Ti2TaNbBi2 (P4mm)

Ti2TaNbBi2 was built from TiNbSb (I4mm) by relaxing it anew from a structure of space group P4/nmm, then replacing Sb by Bi, then making a 1 + 1 superlattice of Nb and Ta (100) planes.

Method
Structure relaxed by r2SCAN in our DFT code. Relaxed separately: the hybrid HSE06 (our DFT code), PBEsol (our DFT code) and the machine-learned potential SevenNet-0.

Computing times, on virtual CPUs of a shared AMD EPYC server
Method | k-points | One run
r2SCAN (our DFT code) | 10×10×4 | 58 s on 1 CPU
r2SCAN (VASP) | 10×10×4 | not given
PBEsol (our DFT code) | 10×10×4 | 42 s on 1 CPU
rSCAN (VASP) | 10×10×4 | not given
MS-PBEl (VASP) | 10×10×4 | not given
HSE06 (our DFT code) | 10×10×4 | 73 s on 6 CPUs
SevenNet-0 | n/a | under 1 s on 1 CPU
One run is the wall time to compute the 6-atom cell from scratch, at fixed geometry with those k-points, plus any analysis of its bands, orbitals and charges, which differs between methods.

HSE06 tends to make a metal's bands too wide and its moments too large, so a GGA is often nearer to measurement. The density of states is a broadened average over interpolated bands, and can be 20% or more from the value at the Fermi level itself. The k-mesh alone can make changes of about 3% in the density of states, so its trend here is hardly resolved. A review of the runs doubts the density of states, as the average over energy may be far from the value at the Fermi level itself, and can even change the other way.

Structure
Tetragonal, P4mm (No. 99), with a = 3.609 Å, c = 9.080 Å
Ti 1a (0, 0, 0.080), 1b (1/2, 1/2, 0.921)
Ta 1a (0, 0, 0.425)
Nb 1b (1/2, 1/2, 0.574)
Bi 1a (0, 0, 0.760), 1b (1/2, 1/2, 0.240)

Properties
Formation energy (eV/atom): r2SCAN gives 0.013, HSE06 gives −0.027, PBEsol gives −0.010, SevenNet-0 gives 0.039
Volume per atom (Å³): r2SCAN gives 19.71, HSE06 gives 19.39, PBEsol gives 19.25, SevenNet-0 gives 20.13
Bulk modulus (GPa): PBEsol gives 133, SevenNet-0 gives 108
Density of states within 0.4 eV of E_F (states/eV per atom): r2SCAN gives 0.63, HSE06 gives 0.43, PBEsol gives 0.71
Shear modulus (GPa): PBEsol gives 72, SevenNet-0 gives 37
Debye temperature from elasticity (K): PBEsol gives 311, SevenNet-0 gives 227

It has no band gap in r2SCAN. It has none in HSE06 either.

Stability
At 0 K, PBEsol finds no imaginary vibration at the zone centre.